Relaxed structures: Ti2Rh3Co3

Biaxial strain was applied to Ti2Rh3Co3 in the (001) plane. Positive strain is tensile. The atoms and the rest of the lattice relaxed, so that the only stress is the imposed one.

Ti2Rh3Co3 (P-4m2), +0.5% biaxial strain in the (001) plane, spin-polarized, relaxed in PBE (VASP):
{"group": "P-4m2", "cell": {"a": 3.737, "c": 7.436}, "sites": [["Co", "1c", 0.5, 0.5, 0.5], ["Co", "2g", 0, 0.5, 0.2587], ["Rh", "1b", 0.5, 0.5, 0], ["Rh", "2g", 0, 0.5, 0.7409], ["Ti", "1a", 0, 0, 0], ["Ti", "1d", 0, 0, 0.5]]}

Ti2Rh3Co3 (P-4m2), +1% biaxial strain in the (001) plane, spin-polarized, relaxed in PBE (VASP):
{"group": "P-4m2", "cell": {"a": 3.755, "c": 7.395}, "sites": [["Co", "1c", 0.5, 0.5, 0.5], ["Co", "2g", 0, 0.5, 0.2587], ["Rh", "1b", 0.5, 0.5, 0], ["Rh", "2g", 0, 0.5, 0.7408], ["Ti", "1a", 0, 0, 0], ["Ti", "1d", 0, 0, 0.5]]}

Ti2Rh3Co3 (P-4m2), +1.5% biaxial strain in the (001) plane, spin-polarized, relaxed in PBE (VASP):
{"group": "P-4m2", "cell": {"a": 3.774, "c": 7.356}, "sites": [["Co", "1c", 0.5, 0.5, 0.5], ["Co", "2g", 0, 0.5, 0.2588], ["Rh", "1b", 0.5, 0.5, 0], ["Rh", "2g", 0, 0.5, 0.7407], ["Ti", "1a", 0, 0, 0], ["Ti", "1d", 0, 0, 0.5]]}

Ti2Rh3Co3 (P-4m2), +1.5% biaxial strain in the (001) plane, other dimensions held, spin-polarized, relaxed in PBE (VASP):
{"group": "P-4m2", "cell": {"a": 3.774, "c": 7.478}, "sites": [["Co", "1c", 0.5, 0.5, 0.5], ["Co", "2g", 0, 0.5, 0.2586], ["Rh", "1b", 0.5, 0.5, 0], ["Rh", "2g", 0, 0.5, 0.7412], ["Ti", "1a", 0, 0, 0], ["Ti", "1d", 0, 0, 0.5]]}
